Computed properties of Ag2CuAu3 (P3m1)

Ag2CuAu3 was built from Ag2CuIn3 (P3m1; itself made from Ag by substitution) by replacing In by Au.

How was it computed?
Structure relaxed by r2SCAN in the program VASP. Relaxed separately: PBEsol (GPAW) and the machine-learned potential PET-MAD-S 1.6.

Computing times, on virtual CPUs of a shared Intel Xeon server
Method | k-points | One run
r2SCAN (VASP) | 14×14×3 | not given
r2SCAN (GPAW) | 14×14×3 | 2.4 min on 8 CPUs
PBEsol (GPAW) | 14×14×3 | 2.8 min on 2 CPUs
PET-MAD-S 1.6 | n/a | under 1 s on 1 CPU
One run is the wall time to compute the 6-atom cell from scratch, at fixed geometry with those k-points, plus any analysis of its bands, orbitals and charges, which differs between methods.

The density of states is a broadened average over interpolated bands, and can be 20% or more from the value at the Fermi level itself.

Where are the atoms?
The crystal is trigonal (P3m1). Its primitive cell in POSCAR format:
Ag2CuAu3
1.0
2.8762 0 0
-1.4381 2.4908 0
0 0 13.9398
Cu Ag Au
1 2 3
Direct
0.3333 0.6667 0.0827
0.6667 0.3333 0.584
0.6667 0.3333 0.9317
0.6667 0.3333 0.2327
0.3333 0.6667 0.4123
0.3333 0.6667 0.7567

What does the calculation predict?
Property | r2SCAN | PBEsol | PET-MAD-S 1.6
Formation energy (eV/atom) | 0.006 | 0.014 | 0.017
Volume per atom (Å³) | 16.64 | 16.26 | 16.73
Bulk modulus (GPa) | n/a | n/a | 118
Density of states at E_F (states/eV per atom) | 0.28 | 0.30 | n/a

It has no band gap in r2SCAN.

What is known of its stability?
At 0 K, PET-MAD-S 1.6 finds no imaginary vibration in a supercell of 24 atoms.